Relaxed structures: YCoIn

In YCoIn, every Co atom was replaced by Mn, Fe, Ni or Ir. Each began in the structure of YCoIn, and the atoms and the lattice relaxed within its symmetry.

YCoIn (C2/m), relaxed in PBEsol:
{"group": "C2/m", "cell": {"a": 12.037, "b": 4.083, "c": 4.979, "beta": 101.81}, "sites": [["Co", "4i", 0.2195, 0, 0.8799], ["In", "4i", 0.0818, 0.5, 0.7867], ["Y", "4i", 0.1345, 0, 0.3196]]}

YCoIn (C2/m), relaxed in HSE06 (doubtful: it relaxed to a cell whose proportions differ from the given one's by over 8%):
{"group": "C2/m", "cell": {"a": 11.456, "b": 4.412, "c": 4.893, "beta": 100.37}, "sites": [["Co", "4i", 0.2116, 0, 0.8624], ["In", "4i", 0.0897, 0.5, 0.7842], ["Y", "4i", 0.132, 0, 0.3122]]}

YMnIn (C2/m), relaxed in PBEsol:
{"group": "C2/m", "cell": {"a": 13.591, "b": 3.544, "c": 5.263, "beta": 103.2}, "sites": [["In", "4i", 0.0719, 0.5, 0.7939], ["Mn", "4i", 0.2311, 0, 0.8924], ["Y", "4i", 0.1357, 0, 0.327]]}

YNiIn (C2/m), relaxed in PBEsol:
{"group": "C2/m", "cell": {"a": 11.667, "b": 4.218, "c": 4.99, "beta": 100.78}, "sites": [["In", "4i", 0.0852, 0.5, 0.7863], ["Ni", "4i", 0.2188, 0, 0.8549], ["Y", "4i", 0.132, 0, 0.3088]]}

YIrIn (C2/m), relaxed in PBEsol:
{"group": "C2/m", "cell": {"a": 10.971, "b": 4.592, "c": 5.217, "beta": 100.1}, "sites": [["In", "4i", 0.0797, 0.5, 0.7727], ["Ir", "4i", 0.2084, 0, 0.8468], ["Y", "4i", 0.1315, 0, 0.3167]]}

YIrIn (C2/m), relaxed in HSE06:
{"group": "C2/m", "cell": {"a": 11.02, "b": 4.669, "c": 5.221, "beta": 99.99}, "sites": [["In", "4i", 0.0835, 0.5, 0.7731], ["Ir", "4i", 0.2065, 0, 0.8464], ["Y", "4i", 0.1298, 0, 0.3154]]}

YIrIn (C2/m), held on the lattice of YCoIn, relaxed in r2SCAN:
{"group": "C2/m", "cell": {"a": 12.123, "b": 4.148, "c": 5.008, "beta": 101.89}, "sites": [["In", "4i", 0.0733, 0.5, 0.7798], ["Ir", "4i", 0.2149, 0, 0.8476], ["Y", "4i", 0.1318, 0, 0.3136]]}

YIrIn (C2/m), held on the lattice of YCoIn, relaxed in PBEsol:
{"group": "C2/m", "cell": {"a": 12.036, "b": 4.083, "c": 4.979, "beta": 101.81}, "sites": [["In", "4i", 0.0723, 0.5, 0.7789], ["Ir", "4i", 0.2168, 0, 0.8439], ["Y", "4i", 0.131, 0, 0.3112]]}
